Relaxed structures: CoFe

In CoFe, every Fe atom was replaced by Cu or Ru. Each began in the structure of CoFe, and the atoms and the lattice relaxed within its symmetry.

CoRu (Cmme), held on the lattice of CoFe, spin-polarized, relaxed in PBE (VASP):
{"group": "Cmme", "cell": {"a": 2.815, "b": 4.029, "c": 8.036}, "sites": [["Co", "4g", 0, 0.25, 0.1126], ["Ru", "4g", 0, 0.25, 0.6363]]}
